Relaxed structures: Ti4MoBi

Films of Ti4MoBi with (010) faces were cut to different thicknesses. Each has the bulk's composition, and bare surfaces. Indices refer to the conventional cell of the ordered crystal (C2/m). On the tetragonal axes of the simpler crystal in which Mo and Bi aren't told apart, (010) is of the type {100}. The in-plane lattice was held at the bulk's, and all atoms relaxed.

The (010) surface of Ti4MoBi (C2/m), 3.4 Å film, relaxed in r2SCAN:
12
Lattice="10.1481 0.0393 0 -1.9625 6.0532 0 0 0 14.7116" pbc="T T F"
Bi 5.074 0.02 6.017
Ti 8.224 1.168 6.583
Ti -0.038 4.925 6.583
Ti 0.938 2.07 6.683
Ti 7.247 4.022 6.683
Mo 4.093 3.046 7.019
Mo 0 0 7.693
Ti 3.155 0.976 8.028
Ti 5.031 5.116 8.028
Ti 6.017 1.918 8.128
Ti 2.169 4.175 8.128
Bi -0.981 3.027 8.695

The (010) surface of Ti4MoBi (C2/m), 3.4 Å film, relaxed in PBEsol:
12
Lattice="10.0273 -0.0022 0 -1.9638 6.0419 0 0 0 14.7116" pbc="T T F"
Bi 5.014 -0.001 6.08
Ti 8.101 1.111 6.567
Ti -0.038 4.928 6.567
Ti 0.963 2.07 6.66
Ti 7.101 3.97 6.66
Mo 4.032 3.02 7.087
Mo 0 0 7.625
Ti 3.069 0.95 8.052
Ti 5.958 1.906 8.144
Ti 2.106 4.133 8.144
Ti 4.995 5.09 8.052
Bi -0.982 3.021 8.632

The (010) surface of Ti4MoBi (C2/m), 5.1 Å film, relaxed in r2SCAN:
18
Lattice="10.1481 0.0393 0 -1.9625 6.0532 0 0 0 16.4232" pbc="T T F"
Bi 5.074 0.02 6.037
Ti 7.953 0.89 6.686
Ti 1.103 1.832 6.727
Mo 4.093 3.046 6.72
Ti 7.083 4.261 6.727
Ti 0.232 5.203 6.686
Mo 0 0 8.212
Ti 3.25 1.114 8.212
Ti 5.966 2.138 8.212
Bi -0.981 3.027 8.212
Ti 2.22 3.954 8.212
Ti 4.935 4.978 8.212
Ti 7.953 0.89 9.737
Ti 1.103 1.832 9.696
Mo 4.093 3.046 9.703
Ti 7.083 4.261 9.696
Ti 0.232 5.203 9.737
Bi 5.074 0.02 10.387

The (010) surface of Ti4MoBi (C2/m), 5.1 Å film, relaxed in PBEsol:
18
Lattice="10.0273 -0.0022 0 -1.9638 6.0419 0 0 0 16.4232" pbc="T T F"
Bi 5.014 -0.001 6.079
Ti 7.89 0.845 6.683
Ti 1.077 1.816 6.708
Ti 6.987 4.224 6.708
Ti 0.174 5.194 6.683
Mo 4.032 3.02 6.771
Mo 0 0 8.212
Ti 3.164 1.081 8.212
Ti 5.922 2.114 8.212
Bi -0.982 3.021 8.212
Ti 2.141 3.926 8.212
Ti 4.899 4.959 8.212
Ti 7.89 0.845 9.74
Ti 1.077 1.816 9.715
Mo 4.032 3.02 9.652
Ti 6.987 4.224 9.715
Ti 0.174 5.194 9.74
Bi 5.014 -0.001 10.344

The (010) surface of Ti4MoBi (C2/m), 6.8 Å film, relaxed in r2SCAN:
24
Lattice="10.1481 0.0393 0 -1.9625 6.0532 0 0 0 18.1348" pbc="T T F"
Bi 5.074 0.02 6.162
Ti 8.019 0.81 6.618
Ti 1.186 1.866 6.626
Ti 6.999 4.226 6.626
Ti 0.167 5.282 6.618
Mo 4.093 3.046 6.775
Bi -0.981 3.027 8.03
Mo 0 0 8.113
Ti 6.035 2.131 8.235
Ti 2.15 3.961 8.235
Ti 3.142 1.137 8.254
Ti 5.044 4.956 8.254
Ti 8.205 0.954 9.9
Ti 0.951 1.91 9.881
Ti 7.234 4.183 9.881
Ti -0.02 5.138 9.9
Mo 4.093 3.046 10.022
Bi 5.074 0.02 10.105
Mo 0 0 11.36
Ti 2.906 1.18 11.509
Ti 6.222 2.275 11.517
Ti 1.964 3.817 11.517
Ti 5.279 4.912 11.509
Bi -0.981 3.027 11.973

The (010) surface of Ti4MoBi (C2/m), 6.8 Å film, relaxed in PBEsol:
24
Lattice="10.0273 -0.0022 0 -1.9638 6.0419 0 0 0 18.1348" pbc="T T F"
Bi 5.014 -0.001 6.195
Ti 7.947 0.749 6.636
Ti 1.174 1.841 6.633
Ti 6.89 4.199 6.633
Ti 0.116 5.291 6.636
Mo 4.032 3.02 6.803
Bi -0.982 3.021 8.034
Mo 0 0 8.144
Ti 5.965 2.103 8.236
Ti 2.098 3.937 8.236
Ti 3.1 1.117 8.268
Ti 4.963 4.922 8.268
Ti 8.094 0.914 9.899
Ti 0.932 1.903 9.867
Ti 7.132 4.137 9.867
Ti -0.03 5.125 9.899
Mo 4.032 3.02 9.991
Bi 5.014 -0.001 10.101
Mo 0 0 11.332
Ti 2.858 1.179 11.502
Ti 6.112 2.269 11.499
Ti 1.951 3.771 11.499
Ti 5.206 4.861 11.502
Bi -0.982 3.021 11.94
